Crystal record: Pb2FeNbO6 (Pmm2)

The starting structure is that of PbTiO3 (P4mm), with Ti replaced by equal parts of Fe and Nb in one ordered arrangement.

Method
PBEsol: plane-wave DFT (GPAW), gave the structure
PBE+U: all-electron DFT (FLEUR; U = 4.5 eV on Fe 3d (fully localised limit, J = 0)), at the PBEsol geometry
LAK: meta-GGA DFT (VASP), at the PBEsol geometry

Computing times, on virtual CPUs of a shared server
Method | k-points | One run
PBEsol (GPAW) | 6×3×6 | 2.2 min on 8 CPUs
PBE+U (FLEUR) | 6×3×6 | not given
LAK (VASP) | 6×3×6 | not given
B3LYP (VASP) | 3×2×3 | not given
One run is the wall time to compute the 10-atom cell from scratch, at fixed geometry with those k-points, plus any analysis of its bands, orbitals and charges, which differs between methods.

The spins were started parallel. A review of the runs doubts the band gap and spin moment per atom from B3LYP (VASP), as the run may have ended in a false, metastable or unconverged electronic or spin state.

Properties
Property | Method and value
Formation energy (eV/atom) | PBEsol gives −1.744
Spin moment per atom (μB) | PBEsol gives 0.39, PBE+U gives 0.50, LAK gives 0.49
Volume per atom (Å³) | PBEsol gives 12.66

It has no band gap in PBEsol.

Experiment
A sample of this composition has been made, with a cell that fits Cm (Matteppanavar et al., 2015).

Stability
In PBEsol an antiparallel order lies 105 meV per Fe atom lower and has a gap of 0.48 eV.

Structure
data_Pb2FeNbO6
_symmetry_space_group_name_H-M 'Pmm2'
_symmetry_Int_Tables_number 25
_cell_length_a 3.918
_cell_length_b 8.076
_cell_length_c 4.002
_cell_angle_alpha 90
_cell_angle_beta 90
_cell_angle_gamma 90
loop_
_atom_site_label
_atom_site_fract_x
_atom_site_fract_y
_atom_site_fract_z
O1 0.5 0.2431 0.4947
O2 0 0 0.5036
O3 0.5 0 0.9813
O4 0 0.5 0.4746
O5 0.5 0.5 0.9653
Fe1 0.5 0.5 0.4537
Nb1 0.5 0 0.4405
Pb1 0 0.2806 0.9057

Nb has 6 O at 1.84 to 2.16 Å; Fe has 6 O at 1.95 to 2.08 Å; Pb has 5 O at 2.47 to 2.65 Å.